Relaxed structures: ScNi2Si2

In ScNi2Si2, every Sc atom was replaced by Y or Lu. Each began in the structure of ScNi2Si2, and the atoms and the lattice relaxed within its symmetry.

LuNi2Si2 (I4/mmm), held on the lattice of ScNi2Si2, relaxed in PBEsol (VASP):
{"group": "I4/mmm", "cell": {"a": 3.774, "c": 9.527}, "sites": [["Lu", "2a", 0, 0, 0], ["Ni", "4d", 0, 0.5, 0.25], ["Si", "4e", 0, 0, 0.3778]]}
